Relaxed structures: Mg2Zn3O5

In Mg2Zn3O5, every Zn atom was replaced by Cu or Cd. Each began in the structure of Mg2Zn3O5, and the atoms and the lattice relaxed within its symmetry.

Mg2Zn3O5 (Imm2), relaxed in optB88-vdW (SIESTA):
{"group": "Imm2", "cell": {"a": 3.266, "b": 16.251, "c": 4.612}, "sites": [["Mg", "4d", 0, 0.3006, 0.0058], ["O", "2a", 0, 0, 0.7469], ["O", "4d", 0, 0.2013, 0.7507], ["O", "4d", 0, 0.3992, 0.7496], ["Zn", "2b", 0, 0.5, 0.9948], ["Zn", "4d", 0, 0.1001, 0.9981]]}

Mg2Cu3O5 (Imm2), relaxed in r2SCAN (VASP):
{"group": "Imm2", "cell": {"a": 3.209, "b": 15.779, "c": 4.516}, "sites": [["Cu", "2b", 0, 0.5, 0.9864], ["Cu", "4d", 0, 0.1004, 0.9963], ["Mg", "4d", 0, 0.3021, 0.9963], ["O", "2a", 0, 0, 0.2596], ["O", "4d", 0, 0.2018, 0.2532], ["O", "4d", 0, 0.4038, 0.2563]]}

Mg2Cu3O5 (Imm2), relaxed in PBEsol (VASP):
{"group": "Imm2", "cell": {"a": 3.214, "b": 15.765, "c": 4.499}, "sites": [["Cu", "2a", 0, 0, 0.9854], ["Cu", "4d", 0, 0.3997, 0.9962], ["Mg", "4d", 0, 0.1971, 0.9961], ["O", "2b", 0, 0.5, 0.2598], ["O", "4d", 0, 0.0952, 0.259], ["O", "4d", 0, 0.2986, 0.2511]]}

Mg2Cu3O5 (Imm2), relaxed in optB88-vdW (SIESTA):
{"group": "Imm2", "cell": {"a": 3.256, "b": 15.999, "c": 4.572}, "sites": [["Cu", "2b", 0, 0.5, 0.9896], ["Cu", "4d", 0, 0.1, 0.9972], ["Mg", "4d", 0, 0.3022, 0.9947], ["O", "2a", 0, 0, 0.2599], ["O", "4d", 0, 0.2018, 0.2517], ["O", "4d", 0, 0.4034, 0.2566]]}

Mg2Cd3O5 (Imm2), relaxed in r2SCAN (VASP):
{"group": "Imm2", "cell": {"a": 3.404, "b": 17.687, "c": 4.764}, "sites": [["Cd", "2b", 0, 0.5, 0.0178], ["Cd", "4d", 0, 0.1094, 0.0108], ["Mg", "4d", 0, 0.2946, 0.9995], ["O", "2a", 0, 0, 0.2211], ["O", "4d", 0, 0.2116, 0.2797], ["O", "4d", 0, 0.3887, 0.2156]]}

Mg2Cd3O5 (Imm2), relaxed in PBEsol (VASP):
{"group": "Imm2", "cell": {"a": 3.402, "b": 17.552, "c": 4.791}, "sites": [["Cd", "2a", 0, 0, 0.984], ["Cd", "4d", 0, 0.391, 0.9904], ["Mg", "4d", 0, 0.205, 0.0018], ["O", "2b", 0, 0.5, 0.7758], ["O", "4d", 0, 0.1107, 0.7809], ["O", "4d", 0, 0.2889, 0.722]]}

Mg2Cd3O5 (Imm2), relaxed in optB88-vdW (SIESTA):
{"group": "Imm2", "cell": {"a": 3.455, "b": 17.804, "c": 4.831}, "sites": [["Cd", "2b", 0, 0.5, 0.0158], ["Cd", "4d", 0, 0.1087, 0.0092], ["Mg", "4d", 0, 0.295, 0.9981], ["O", "2a", 0, 0, 0.2253], ["O", "4d", 0, 0.2111, 0.2781], ["O", "4d", 0, 0.3893, 0.219]]}

Mg2Cd3O5 (Imm2), held on the lattice of Mg2Zn3O5, relaxed in r2SCAN (VASP):
{"group": "Imm2", "cell": {"a": 3.229, "b": 16.086, "c": 4.558}, "sites": [["Cd", "2b", 0, 0.5, 0.9954], ["Cd", "4d", 0, 0.1149, 0.9908], ["Mg", "4d", 0, 0.2942, 0.0048], ["O", "2a", 0, 0, 0.7945], ["O", "4d", 0, 0.2161, 0.702], ["O", "4d", 0, 0.3886, 0.7824]]}

Mg2Cd3O5 (Imm2), held on the lattice of Mg2Zn3O5, relaxed in PBEsol (VASP):
{"group": "Imm2", "cell": {"a": 3.233, "b": 16.086, "c": 4.56}, "sites": [["Cd", "2b", 0, 0.5, 0.0049], ["Cd", "4d", 0, 0.1144, 0.0094], ["Mg", "4d", 0, 0.2947, 0.9934], ["O", "2a", 0, 0, 0.2085], ["O", "4d", 0, 0.2157, 0.2953], ["O", "4d", 0, 0.389, 0.2202]]}

Mg2Cd3O5 (Imm2), held on the lattice of Mg2Zn3O5, relaxed in optB88-vdW (SIESTA):
{"group": "Imm2", "cell": {"a": 3.267, "b": 16.254, "c": 4.611}, "sites": [["Cd", "2a", 0, 0, 0.0093], ["Cd", "4d", 0, 0.3864, 0.0089], ["Mg", "4d", 0, 0.2056, 0.9917], ["O", "2b", 0, 0.5, 0.2133], ["O", "4d", 0, 0.1117, 0.2196], ["O", "4d", 0, 0.2844, 0.2935]]}
